Relaxed structures: SnGe2SeTe2

Films of SnGe2SeTe2 with (11-20) faces were cut to different thicknesses. Each has the bulk's composition, and bare surfaces. The in-plane lattice was held at the bulk's, and all atoms relaxed.

SnGe2SeTe2 (P3m1), relaxed in LDA (GPAW):
{"group": "P3m1", "cell": {"a": 4.137, "c": 10.308}, "sites": [["Ge", "1b", "1/3", "2/3", 0.3273], ["Ge", "1c", "2/3", "1/3", 0.659], ["Se", "1b", "1/3", "2/3", 0.8267], ["Sn", "1a", 0, 0, 0.9724], ["Te", "1a", 0, 0, 0.5125], ["Te", "1c", "2/3", "1/3", 0.1812]]}

The (11-20) surface of SnGe2SeTe2 (P3m1), 4.1 Å film, relaxed in LDA (GPAW):
12
Lattice="10.3102 0 0 0 7.1646 0 0 0 15.068" pbc="T T F"
Te 5.069 3.536 6.416
Te 8.554 6.045 6.463
Sn 0.166 3.434 6.595
Ge 3.506 5.873 6.744
Se 1.83 1.193 6.793
Ge 6.867 1.112 6.941
Ge 6.867 4.694 8.127
Ge 3.506 2.291 8.324
Se 1.83 4.775 8.275
Sn 0.166 7.016 8.473
Te 8.554 2.462 8.605
Te 5.069 7.118 8.652

The (11-20) surface of SnGe2SeTe2 (P3m1), 6.2 Å film, relaxed in LDA (GPAW):
18
Lattice="10.3102 0 0 0 7.1646 0 0 0 17.1361" pbc="T T F"
Sn 0.376 3.41 6.504
Te 8.398 6.032 6.51
Te 5.046 3.639 6.574
Ge 7.013 0.988 6.743
Se 1.768 1.282 6.675
Ge 3.503 5.664 6.718
Sn 0.111 0 8.568
Ge 3.377 2.332 8.568
Te 8.619 2.506 8.568
Se 1.804 4.758 8.568
Ge 6.79 4.791 8.568
Te 5.067 7.161 8.568
Ge 7.013 0.988 10.393
Ge 3.503 5.664 10.418
Se 1.768 1.282 10.461
Sn 0.376 3.41 10.632
Te 5.046 3.639 10.562
Te 8.398 6.032 10.626

The (11-20) surface of SnGe2SeTe2 (P3m1), 8.3 Å film, relaxed in LDA (GPAW):
24
Lattice="10.3102 0 0 0 7.1646 0 0 0 19.2041" pbc="T T F"
Te 5.049 3.591 6.439
Te 8.491 6.009 6.369
Se 1.838 1.236 6.592
Sn 0.277 3.46 6.66
Ge 6.898 1.037 6.791
Ge 3.474 5.804 6.851
Ge 6.876 4.705 8.181
Ge 3.463 2.284 8.281
Sn 0.167 7.076 8.316
Te 8.506 2.408 8.545
Se 1.831 4.769 8.537
Te 5.115 0.006 8.621
Te 5.115 3.588 10.583
Se 1.831 1.187 10.667
Te 8.506 5.991 10.659
Sn 0.167 3.494 10.889
Ge 3.463 5.866 10.923
Ge 6.876 1.123 11.023
Ge 3.474 2.222 12.353
Ge 6.898 4.62 12.413
Sn 0.277 7.042 12.544
Se 1.838 4.819 12.613
Te 5.049 0.008 12.765
Te 8.491 2.426 12.835
